Computed properties of TiTaNbC3 (Imm2)

The starting structure is that of TaC (Fm-3m), with 1/3 of the Ta replaced by Nb and 1/3 of the Ta replaced by Ti in one ordered arrangement.

Method
The geometry is from PBE (GPAW, 550 eV cutoff) under symmetry constraints. Values from the machine-learned potential MACE-MPA-0 follow a separate relaxation.

Computing times, on virtual CPUs of a shared server
Method | k-points | One run
PBE (GPAW) | 11×11×11 | 5.5 min on 2 CPUs
MACE-MPA-0 | n/a | under 1 s on 1 CPU
One run is the wall time to compute the 6-atom cell from scratch, at fixed geometry with those k-points, plus any analysis of its bands, orbitals and charges, which differs between methods.

The density of states is a broadened average over interpolated bands, and can be 20% or more from the value at the Fermi level itself. The formation energy's elemental references include diamond-cubic C.

Structure
The crystal is orthorhombic (Imm2). Its primitive cell in POSCAR format:
TiTaNbC3
1.0
-3.1371 0 0
0 4.4338 0
1.5686 -2.2169 -4.7037
C Ti Nb Ta
3 1 1 1
Direct
0.9988 0.4988 0.9977
0.6645 0.1645 0.3289
0.3369 0.8369 0.6737
0.0001 0.0001 0.0003
0.6651 0.6651 0.3301
0.3346 0.3346 0.6693

Stability
At 0 K, MACE-MPA-0 finds no imaginary vibration in a supercell of 48 atoms.

Properties
Property | PBE | MACE-MPA-0
Formation energy (eV/atom) | −0.769 | −0.739
Volume per atom (Å³) | 10.90 | 10.91
Bulk modulus (GPa) | n/a | 322
Density of states at E_F (states/eV per atom) | 0.32 | n/a

It has no band gap in PBE.